RbAgNa2SeS (Imm2)

This crystal was modelled from RbKNa2Se2 (P4mm) by replacing 50% of the Se by S in an ordered pattern, then replacing K by Ag.

How was it computed?
The DFT code relaxed the cell in r2SCAN, with the DFT code's soft PAW datasets, plane waves to 500 eV, Gaussian smearing of 0.02 eV. A copy was also relaxed with the hybrid HSE06 and PBEsol.

Computing times, on virtual CPUs of a shared AMD EPYC server
Method | k-points | One run
r2SCAN | 4×4×4 | 1.7 min on 1 CPU
PBEsol | 4×4×4 | 69 s on 1 CPU
r2SCAN+SOC | 4×4×4 | 2 min on 2 CPUs
DD-r2SCANH | 2×2×2 | 96 s on 1 CPU
HSE06 | 3×3×3 | 77 s on 2 CPUs
One run is the wall time to compute the 12-atom cell from scratch, at fixed geometry with those k-points, plus any analysis of its bands, orbitals and charges, which differs between methods. One run of DD-r2SCANH leaves out the run for its permittivity. Semilocal runs correct the energies, forces and stresses of HSE06 for a coarse k-mesh, and a single run's time leaves them out.

A machine-learned potential finds that this structure, once disturbed, distorts and gains at least 156 meV per atom. The formation energy's elemental references include the S8 molecule. The HSE06 k-mesh is coarse, which can put its gap about 0.05 eV off.

Where are the atoms?
The crystal is orthorhombic (Imm2). Its primitive cell in POSCAR format:
RbAgNa2SeS
1.0
-4.7162 4.7162 0
-4.6898 -4.6898 0
4.703 -0.0132 7.1089
Na Ag S Se Rb
4 2 2 2 2
Direct
0.0777 0.0716 0.6458
0.5681 0.5742 0.6458
0.5681 0.0716 0.6458
0.0777 0.5742 0.6458
0.1299 0.6299 0.2598
0.6184 0.1184 0.2369
0.2291 0.2291 0.4582
0.4444 0.9444 0.8888
0.7175 0.7175 0.435
0.9478 0.4478 0.8956
0.0126 0.0126 0.0251
0.4985 0.4985 0.997

What is known of its stability?
At 0 K, r2SCAN finds it unstable, with imaginary vibration at the zone centre (down to 69i cm⁻¹).

What does the calculation predict?
Property | r2SCAN | HSE06 | PBEsol
Band gap (eV) | 1.04 | 1.49 | 0.52
Formation energy (eV/atom) | −0.841 | −0.778 | −0.644
Volume per atom (Å³) | 26.21 | 26.76 | 25.37
Harmonic-mean electron mass (m_e) | 0.187 | 0.201 | 0.119

In r2SCAN the gap is direct; the valence edge is mainly Se p and S p. The hybrid DD-r2SCANH in a DFT program disagrees on the band gap, giving 2.13 eV.